Relaxed structures: Mg3Y

One point defect at a time was put into Mg3Y: Mg vacancy; Mg interstitial; H interstitial. The perfect cell has 24 atoms. Its lattice was held, and the atoms relaxed.

Mg3Y (P63/mmc), relaxed in r2SCAN:
{"group": "P6_3/mmc", "cell": {"a": 6.699, "c": 5.161}, "sites": [["Mg", "6h", 0.1615, 0.3231, 0.25], ["Y", "2d", "1/3", "2/3", 0.75]]}

Mg3Y (P63/mmc), relaxed in PBEsol:
{"group": "P6_3/mmc", "cell": {"a": 6.63, "c": 5.138}, "sites": [["Mg", "6h", 0.1632, 0.3263, 0.75], ["Y", "2c", "1/3", "2/3", 0.25]]}

A neutral Mg vacancy in Mg3Y (P63/mmc), 24-atom cell, relaxed in r2SCAN:
23
Lattice="-6.6987 0 5.1605 3.3493 -5.8012 5.1605 3.3493 5.8012 5.1605" pbc="T T T"
Mg -1.582 -0.965 3.778
Mg 1.725 -0.998 3.816
Y 0.108 1.969 3.878
Y 3.367 3.796 6.121
Mg 3.32 -1.903 6.448
Mg -4.972 0.885 6.43
Mg -1.724 0.865 6.385
Mg 1.62 -4.842 6.49
Mg -3.319 -1.903 6.454
Y 0 -1.923 6.451
Mg 1.724 0.865 6.516
Mg 0 3.909 6.451
Y -3.349 -3.925 9.031
Y -0.108 1.969 9.024
Mg 3.294 1.978 8.97
Mg -1.355 5.038 9.006
Mg 0.056 -3.823 9.092
Mg -1.725 -0.998 9.085
Mg 1.582 -0.965 9.123
Mg 4.704 -0.763 9.056
Mg -1.727 0.885 11.632
Mg 1.73 0.959 11.572
Y -0.018 -2.006 11.941

A neutral Mg vacancy in Mg3Y (P63/mmc), 24-atom cell, relaxed in PBEsol:
23
Lattice="-6.6301 0 5.138 3.315 -5.7418 5.138 3.315 5.7418 5.138" pbc="T T T"
Mg -1.582 -0.952 3.776
Mg 1.701 -0.972 3.812
Y 0.104 1.954 3.857
Y 3.336 3.749 6.167
Mg -3.291 -1.889 6.419
Y 0 -1.907 6.423
Mg 3.291 -1.889 6.426
Mg -4.943 0.882 6.398
Mg -1.681 0.876 6.364
Mg 0 3.859 6.423
Mg 1.629 -4.787 6.455
Mg 1.681 0.876 6.481
Mg 3.265 1.944 8.948
Y -3.315 -3.853 8.992
Mg 0.05 -3.798 9.035
Mg -1.701 -0.972 9.033
Mg 4.756 -0.792 9.019
Y -0.104 1.954 8.988
Mg -1.441 4.95 8.964
Mg 1.582 -0.952 9.069
Mg 1.686 0.955 11.528
Mg -1.687 0.882 11.585
Y -0.021 -1.993 11.816

A neutral Mg interstitial in Mg3Y (P63/mmc), 24-atom cell, relaxed in r2SCAN:
{"group": "R-3", "cell": {"a": 11.602, "c": 15.482}, "sites": [["Mg", "3b", 0, 0, 0.5], ["Mg", "18f", 0.0051, 0.8439, 0.7518], ["Mg", "18f", 0.0059, 0.8113, 0.3966], ["Mg", "18f", 0.0085, 0.1664, 0.9188], ["Y", "18f", 0.008, 0.6856, 0.574]]}

A neutral Mg interstitial in Mg3Y (P63/mmc), 24-atom cell, relaxed in PBEsol:
{"group": "R-3", "cell": {"a": 11.484, "c": 15.414}, "sites": [["Mg", "3b", 0, 0, 0.5], ["Mg", "18f", 0.0057, 0.8433, 0.752], ["Mg", "18f", 0.0061, 0.8104, 0.3959], ["Mg", "18f", 0.0092, 0.168, 0.919], ["Y", "18f", 0.0082, 0.6865, 0.5736]]}

A neutral H interstitial in Mg3Y (P63/mmc), 24-atom cell, relaxed in r2SCAN:
{"group": "P-1", "cell": {"a": 8.456, "b": 8.456, "c": 8.456, "alpha": 86.64, "beta": 86.64, "gamma": 86.64}, "sites": [["H", "1a", 0, 0, 0], ["Mg", "2i", 0.0801, 0.4154, 0.252], ["Mg", "2i", 0.0836, 0.744, 0.4205], ["Mg", "2i", 0.0898, 0.9059, 0.7462], ["Mg", "2i", 0.2437, 0.422, 0.5831], ["Mg", "2i", 0.2486, 0.5852, 0.9128], ["Mg", "2i", 0.2619, 0.9163, 0.0783], ["Mg", "2i", 0.4131, 0.7479, 0.5892], ["Mg", "2i", 0.4154, 0.0772, 0.7554], ["Mg", "2i", 0.4174, 0.2468, 0.0844], ["Y", "2i", 0.0792, 0.2383, 0.9188], ["Y", "2i", 0.2508, 0.0831, 0.4182], ["Y", "2i", 0.4175, 0.5847, 0.2503]]}

A neutral H interstitial in Mg3Y (P63/mmc), 24-atom cell, relaxed in PBEsol:
{"group": "P-1", "cell": {"a": 8.388, "b": 8.388, "c": 8.388, "alpha": 86.4, "beta": 86.4, "gamma": 86.4}, "sites": [["H", "1a", 0, 0, 0], ["Mg", "2i", 0.079, 0.7537, 0.4155], ["Mg", "2i", 0.084, 0.9196, 0.7396], ["Mg", "2i", 0.092, 0.2545, 0.9119], ["Mg", "2i", 0.2479, 0.0842, 0.4164], ["Mg", "2i", 0.2519, 0.4128, 0.5855], ["Mg", "2i", 0.2539, 0.5814, 0.9163], ["Mg", "2i", 0.4157, 0.251, 0.0813], ["Mg", "2i", 0.416, 0.0859, 0.7513], ["Mg", "2i", 0.4206, 0.5831, 0.2452], ["Y", "2i", 0.0835, 0.4181, 0.2509], ["Y", "2i", 0.2386, 0.9191, 0.0793], ["Y", "2i", 0.4157, 0.7499, 0.5824]]}
